Crystal record: TaRu3VN5 (Cm)

This crystal was built from TaNb3VN5 (Cm; itself made from NbN by substitution) by replacing Nb by Ru.

PBEsol: plane-wave DFT (VASP), gave the structure
PET-OMat-S: machine-learned potential, relaxed for itself

Computing times, on virtual CPUs of a shared server
Method | k-points | One run
PBEsol (VASP) | 10×5×10 | 3.1 min on 4 CPUs
r2SCAN (VASP) | 10×5×10 | 3.7 min on 8 CPUs
PET-OMat-S | n/a | under 1 s on 1 CPU
One run is the wall time to compute the 10-atom cell from scratch, at fixed geometry with those k-points, plus any analysis of its bands, orbitals and charges, which differs between methods.

The density of states is a broadened average over interpolated bands, and can be 20% or more from the value at the Fermi level itself.

The crystal is monoclinic (Cm). Its primitive cell in extended XYZ format, in Å:
10
Lattice="0 2.883 0 -0.8537 0 5.5279 6.3946 -1.4415 -0.3226" pbc="T T T"
N 0.327 0 1.695
N 1.479 1.442 3.62
N 3.214 0 0.558
N 4.682 1.442 2.272
N 5.465 0 4.425
V -0.098 0 3.602
Ru 1.879 1.442 0.055
Ru 2.198 0 2.259
Ru 3.657 1.442 3.92
Ta 5.329 0 0.856

Property | PBEsol | PET-OMat-S
Formation energy (eV/atom) | −0.236 | −0.111
Volume per atom (Å³) | 10.11 | 10.80
Bulk modulus (GPa) | n/a | 223
Density of states at E_F (states/eV per atom) | 0.42 | n/a

It has no band gap in PBEsol, and the states at the Fermi level are mainly Ru d. In GPAW, PBEsol gives a formation energy of −0.192 eV/atom.

At 0 K, PET-OMat-S finds no imaginary vibration in a supercell of 20 atoms.